Monoclinic LaY3GePTe2 from first principles

This crystal was built from La4GePTe2 (P2/m) by replacing 75% of the La by Y in an ordered pattern.

Method
We optimised the atoms and lattice with plane-wave r2SCAN, keeping the symmetry. For comparison we relaxed it with PBEsol and the machine-learned potential PET-OMat-S.

Computing times, on virtual CPUs of a shared Intel Xeon server
Method | k-points | One run
r2SCAN | 5×8×5 | 3.6 min on 1 CPU
PBEsol | 5×8×5 | 2.3 min on 1 CPU
PET-OMat-S | n/a | under 1 s on 1 CPU
One run is the wall time to compute the 8-atom cell from scratch, at fixed geometry with those k-points, plus any analysis of its bands, orbitals and charges, which differs between methods.

The formation energy's elemental references include orthorhombic P. The density of states is a broadened average over interpolated bands, and can be 20% or more from the value at the Fermi level itself.

Properties
Method | Formation energy (eV/atom) | Volume per atom (Å³) | Bulk modulus (GPa) | Density of states within 0.4 eV of E_F (states/eV per atom)
r2SCAN | −1.651 | 28.07 | n/a | 0.29
PBEsol | −1.451 | 26.87 | n/a | 0.29
PET-OMat-S | −1.433 | 28.01 | 63 | n/a

It has no band gap in r2SCAN.

Stability
At 0 K, r2SCAN finds no imaginary vibration at the zone centre. Its r2SCAN energy of mixing from La4GePTe2 and Y4GePTe2 in the P2/m structure is +7 meV/atom.

Structure
{"space_group": "Pm (No. 6)", "abc_angstrom": [7.372, 4.252, 7.578], "angles": [90, 109.02, 90], "sites": [["P", "1b", 0.5079, 0.5, 0.0095], ["Ge", "1a", 0.9977, 0, 0.0046], ["Te", "1b", 0.9875, 0.5, 0.4894], ["Te", "1a", 0.5072, 0, 0.4952], ["La", "1a", 0.2611, 0, 0.7782], ["Y", "1a", 0.7376, 0, 0.2156], ["Y", "1b", 0.2394, 0.5, 0.2195], ["Y", "1b", 0.7615, 0.5, 0.7881]]}